Relaxed structures: KMgAuSe2

One point defect at a time was put into KMgAuSe2: Mg vacancy; Mg-on-Au antisite; Mg interstitial. The perfect cell has 30 atoms. Its lattice was held, and the atoms relaxed.

KMgAuSe2 (P2/c), relaxed in r2SCAN+D3(BJ):
{"group": "P2/c", "cell": {"a": 7.278, "b": 5.578, "c": 6.844, "beta": 105.83}, "sites": [["Au", "2b", 0.5, 0.5, 0], ["K", "2e", 0, 0.3067, 0.25], ["Mg", "2f", 0.5, 0.0088, 0.75], ["Se", "4g", 0.2586, 0.1882, 0.934]]}

A neutral Mg vacancy in KMgAuSe2 (P2/c), 30-atom cell, relaxed in r2SCAN:
29
Lattice="-1.8204 5.6558 6.6934 -7.3339 -5.6558 0.0189 5.5134 -5.6558 6.6744" pbc="T T T"
Se -2.218 -0.66 1.008
Se 1.279 -1.096 2.783
Se -2.745 0.482 3.085
Au -4.849 -2.734 3.408
Se -3.079 -4.394 3.74
K -1.458 -7.372 4.831
Mg -5.15 0.165 4.804
Mg -5.089 -5.544 4.966
K -1.288 -1.678 5.014
Mg 2.18 -5.711 5.14
K -1.238 4.144 5.75
Se 0.042 -4.528 5.759
Se 0.29 1.112 6.44
Au 1.708 -2.903 6.476
Au -5.41 -2.723 6.672
Se -3.871 -0.83 6.908
Se -3.955 -6.829 6.976
Au 1.708 -8.04 7.172
K -2.191 -4.191 8.212
K -2.144 -9.272 8.287
Mg -5.887 0.159 8.297
Mg 1.46 -0.201 8.419
K -2.023 1.421 8.888
Au 1.171 -3.392 9.512
Se -0.411 -1.543 9.714
Se -1.122 -6.756 9.9
Au 0.988 2.745 10.078
Se -4.833 -4.77 10.599
Se -1.443 -4.196 12.934

A neutral Mg vacancy in KMgAuSe2 (P2/c), 30-atom cell, relaxed in PBEsol:
29
Lattice="-1.8158 5.4969 6.663 -7.3195 -5.4961 0.0171 5.5047 -5.4966 6.6453" pbc="T T T"
Au -3.845 -2.375 0.538
Se -2.205 -0.705 1.022
Se 1.244 -1.061 2.775
Se -2.742 0.484 3.064
Au -4.804 -2.678 3.383
Au 2.756 -2.83 3.494
Se -3.014 -4.299 3.732
Mg -5.125 0.166 4.74
K -1.457 -7.155 4.856
Mg -5.062 -5.396 4.957
K -1.269 -1.6 4.969
Mg 2.169 -5.553 5.166
K -1.243 3.972 5.605
Se 0.015 -4.38 5.787
Se 0.282 1.094 6.412
Au 1.715 -2.798 6.486
Au -5.369 -2.622 6.532
Se -3.809 -0.776 6.838
Se -3.905 -6.614 7
K -2.117 -9.071 8.224
K -2.215 -4 8.186
Mg -5.865 0.129 8.242
Mg 1.454 -0.167 8.417
K -2.019 1.407 8.826
Au 1.155 -3.261 9.401
Se -0.461 -1.468 9.691
Se -1.102 -6.579 9.778
Se -4.8 -4.632 10.615
Se -1.487 -4.127 12.832

A neutral Mg vacancy in KMgAuSe2 (P2/c), 30-atom cell, relaxed in r2SCAN+D3(BJ):
29
Lattice="-1.8284 5.5777 6.5949 -7.2783 -5.5777 0.0425 5.4499 -5.5777 6.5524" pbc="T T T"
Se -2.157 -0.676 1.047
Se 1.233 -1.076 2.712
Se -2.685 0.498 3.102
Au -4.818 -2.696 3.363
Se -3.04 -4.336 3.714
K -1.477 -7.255 4.745
Mg -5.092 0.158 4.727
Mg -5.081 -5.447 4.899
K -1.273 -1.676 4.966
Mg 2.145 -5.671 5.08
K -1.285 4.048 5.591
Se 0.02 -4.499 5.729
Se 0.213 1.097 6.313
Au 1.689 -2.863 6.391
Au -5.403 -2.692 6.589
Se -3.828 -0.837 6.842
Se -3.929 -6.702 6.895
Au 1.674 -7.933 7.061
K -2.144 -9.159 8.108
K -2.256 -4.068 8.094
Mg -5.866 0.148 8.177
Mg 1.406 -0.187 8.287
K -2.058 1.431 8.739
Au 1.144 -3.329 9.363
Se -0.477 -1.515 9.546
Se -1.146 -6.645 9.691
Au 0.942 2.705 9.929
Se -4.815 -4.714 10.491
Se -1.477 -4.149 12.689

A neutral Mg-on-Au antisite in KMgAuSe2 (P2/c), 30-atom cell, relaxed in r2SCAN:
30
Lattice="-1.8204 5.6558 6.6934 -7.3339 -5.6558 0.0189 5.5134 -5.6558 6.6744" pbc="T T T"
Mg -4.153 -5.569 1.716
Se 1.131 -1.128 2.813
Au -4.695 -2.733 3.446
Se -3.104 -4.52 3.836
Se -3.047 1.491 4.746
K -1.502 -7.469 4.898
K -1.54 -1.602 4.851
Mg -5.084 -5.773 5.049
Mg 2.398 -5.178 5.058
Mg -5.058 -0.096 5.167
K -1.25 4.265 5.561
Se 0.029 -4.48 5.867
Se 0.225 0.759 6.445
Se -6.862 1.394 6.374
Au 1.709 -2.852 6.704
Au -5.592 -3.04 6.874
Se -3.783 -6.875 7.047
Se 3.2 -6.566 7.154
Se -4.001 -1.241 7.264
Mg 1.07 -5.509 8.078
K -2.253 -3.914 8.241
Mg 1.468 -0.401 8.455
K 4.839 -3.89 8.637
K -2.213 1.454 8.552
Au 1.228 -3.178 9.385
Se -0.726 -6.581 9.668
Au -6.362 -2.877 9.948
Se -0.509 -1.26 10.09
Se -4.678 -4.613 10.341
Mg 0.467 -2.656 12.206

A neutral Mg-on-Au antisite in KMgAuSe2 (P2/c), 30-atom cell, relaxed in PBEsol:
30
Lattice="-1.8158 5.4969 6.663 -7.3195 -5.4961 0.0171 5.5047 -5.4966 6.6453" pbc="T T T"
Mg -4.122 -5.436 1.708
Se 1.097 -1.086 2.794
Au -4.686 -2.703 3.438
Se -3.033 -4.416 3.836
Se -3.053 1.374 4.626
K -1.511 -1.584 4.849
K -1.488 -7.261 4.956
Mg -5.087 -5.592 5.021
Mg 2.438 -4.971 5.068
Mg -5.065 -0.207 5.119
K -1.262 4.087 5.49
Se 0.033 -4.369 5.862
Se -6.865 1.301 6.313
Se 0.165 0.81 6.374
Au 1.69 -2.734 6.698
Au -5.559 -2.924 6.864
Se -3.777 -6.629 7.045
Se 3.239 -6.415 7.135
Se -3.904 -1.197 7.247
Mg 1.093 -5.391 8.082
K -2.191 -3.78 8.251
Mg 1.429 -0.31 8.408
K -2.232 1.467 8.499
K 4.801 -3.799 8.58
Au 1.155 -3.026 9.359
Se -0.784 -6.473 9.575
Au -6.317 -2.767 9.852
Se -0.554 -1.151 10.057
Se -4.617 -4.459 10.304
Mg 0.461 -2.605 12.125

A neutral Mg-on-Au antisite in KMgAuSe2 (P2/c), 30-atom cell, relaxed in r2SCAN+D3(BJ):
30
Lattice="-1.8284 5.5777 6.5949 -7.2783 -5.5777 0.0425 5.4499 -5.5777 6.5524" pbc="T T T"
Mg -4.115 -5.496 1.705
Se 1.094 -1.118 2.73
Au -4.691 -2.703 3.417
Se -3.068 -4.453 3.811
Se -3.041 1.437 4.653
K -1.503 -7.352 4.837
K -1.543 -1.582 4.762
Mg -5.065 -5.693 4.981
Mg 2.392 -5.106 4.996
Mg -5.05 -0.133 5.1
K -1.26 4.165 5.498
Se 0.004 -4.425 5.757
Se 0.178 0.782 6.309
Au 1.692 -2.792 6.542
Au -5.548 -2.976 6.778
Se -3.753 -6.757 6.981
Se 3.164 -6.514 7.082
Se -3.937 -1.209 7.2
Mg 1.02 -5.466 7.966
K -2.237 -3.844 8.131
Mg 1.426 -0.363 8.316
K -2.241 1.468 8.42
K 4.77 -3.852 8.504
Au 1.153 -3.112 9.206
Se -0.822 -6.515 9.499
Au -6.332 -2.834 9.834
Se -0.564 -1.209 9.918
Se -4.632 -4.554 10.229
Mg 0.419 -2.633 11.999
Se -1.403 -4.208 12.837

A neutral Mg interstitial in KMgAuSe2 (P2/c), 30-atom cell, relaxed in r2SCAN:
31
Lattice="-1.8204 5.6558 6.6934 -7.3339 -5.6558 0.0189 5.5134 -5.6558 6.6744" pbc="T T T"
Se 0.807 -1.245 2.772
Au -2.044 -1.509 3.207
Se -3.32 -4.935 3.713
Se -3.236 1.412 3.74
Mg -4.151 -2.594 4.174
Mg -5.256 -6.016 4.948
Mg 2.088 -5.593 4.891
K -1.554 -7.388 4.981
Mg -5.233 0.32 4.962
K -1.401 3.934 4.977
K -1.152 -1.91 6.134
Se 0.111 0.96 6.096
Se 0.13 -4.854 6.465
Au -5.659 -2.955 6.694
Se 3.429 -6.721 6.818
Au 1.769 -3.074 6.8
Se -4.123 -1.101 6.894
Se -4.051 -6.865 7.143
Mg -6.232 -0.182 8.281
Mg 1.228 -0.03 8.302
K -2.656 1.679 8.257
K -2.398 -9.625 8.502
Mg 1.469 -5.951 8.497
K -2.258 -4.356 8.646
Se -1.038 -0.856 9.452
Se -0.588 -6.978 9.796
Au 0.729 2.761 9.811
Au 0.651 -2.531 9.936
Se -4.948 -4.575 10.385
Se -1.807 -4.494 12.969
Au -0.088 -2.785 13.217

A neutral Mg interstitial in KMgAuSe2 (P2/c), 30-atom cell, relaxed in PBEsol:
31
Lattice="-1.8158 5.4969 6.663 -7.3195 -5.4961 0.0171 5.5047 -5.4966 6.6453" pbc="T T T"
Se 0.739 -1.239 2.772
Au -2.049 -1.474 3.085
Se -3.285 -4.811 3.698
Se -3.144 1.364 3.791
Mg -4.152 -2.475 4.204
K -1.569 -7.218 4.945
Mg -5.235 -5.892 4.922
Mg 2.068 -5.442 4.851
Mg -5.239 0.395 4.951
K -1.366 3.871 4.994
K -1.131 -1.89 5.976
Se 0.089 0.93 6.034
Se 0.082 -4.764 6.417
Se 3.478 -6.458 6.815
Au -5.679 -2.875 6.76
Se -4.063 -1.087 6.821
Au 1.737 -3.032 6.86
Se -4.018 -6.705 7.116
K -2.64 1.594 8.149
Mg 1.212 -0.068 8.243
Mg -6.214 -0.218 8.252
K -2.357 -9.315 8.525
Mg 1.442 -5.738 8.465
K -2.284 -4.175 8.564
Se -1.065 -0.895 9.378
Au 0.732 2.665 9.692
Se -0.613 -6.73 9.772
Au 0.691 -2.468 9.95
Se -4.921 -4.469 10.328
Se -1.81 -4.317 12.969
Au -0.067 -2.632 13.146

A neutral Mg interstitial in KMgAuSe2 (P2/c), 30-atom cell, relaxed in r2SCAN+D3(BJ):
31
Lattice="-1.8284 5.5777 6.5949 -7.2783 -5.5777 0.0425 5.4499 -5.5777 6.5524" pbc="T T T"
Se 0.776 -1.251 2.696
Au -2.035 -1.505 3.158
Se -3.282 -4.868 3.683
Se -3.196 1.396 3.736
Mg -4.143 -2.548 4.161
Mg 2.049 -5.493 4.794
K -1.557 -7.303 4.912
Mg -5.224 -5.958 4.884
Mg -5.227 0.338 4.901
K -1.395 3.902 4.904
Se 0.061 0.933 5.947
K -1.166 -1.908 6.05
Se 0.077 -4.801 6.344
Se 3.409 -6.592 6.705
Au 1.743 -3.048 6.682
Au -5.666 -2.929 6.652
Se -4.1 -1.099 6.807
Se -4.009 -6.779 7.071
K -2.665 1.653 8.068
Mg -6.211 -0.18 8.173
Mg 1.194 -0.037 8.156
K -2.393 -9.49 8.421
Mg 1.427 -5.862 8.365
K -2.281 -4.241 8.496
Se -1.089 -0.844 9.282
Se -0.636 -6.878 9.63
Au 0.702 2.703 9.657
Au 0.614 -2.493 9.794
Se -4.903 -4.528 10.254
Se -1.861 -4.414 12.772
Au -0.132 -2.719 13.017
